Relaxed structures: ZrVN2

In ZrVN2, every Zr atom was replaced by Nb, Mo, Hf or W. Each began in the structure of ZrVN2, and the atoms and the lattice relaxed within its symmetry.

NbVN2 (P4/mmm), spin-polarized, unstable to distortion according to a learned potential, relaxed in PBEsol (VASP):
{"group": "P4/mmm", "cell": {"a": 3.013, "c": 4.238}, "sites": [["N", "1b", 0, 0, 0.5], ["N", "1c", 0.5, 0.5, 0], ["Nb", "1d", 0.5, 0.5, 0.5], ["V", "1a", 0, 0, 0]]}

WVN2 (P4/mmm), spin-polarized, unstable to distortion according to a learned potential, relaxed in PBEsol (VASP):
{"group": "P4/mmm", "cell": {"a": 2.986, "c": 4.197}, "sites": [["N", "1b", 0, 0, 0.5], ["N", "1c", 0.5, 0.5, 0], ["V", "1a", 0, 0, 0], ["W", "1d", 0.5, 0.5, 0.5]]}

WVN2 (P4/mmm), held on the lattice of ZrVN2, spin-polarized, relaxed in PBEsol (VASP):
{"group": "P4/mmm", "cell": {"a": 3.085, "c": 4.356}, "sites": [["N", "1b", 0, 0, 0.5], ["N", "1c", 0.5, 0.5, 0], ["V", "1a", 0, 0, 0], ["W", "1d", 0.5, 0.5, 0.5]]}
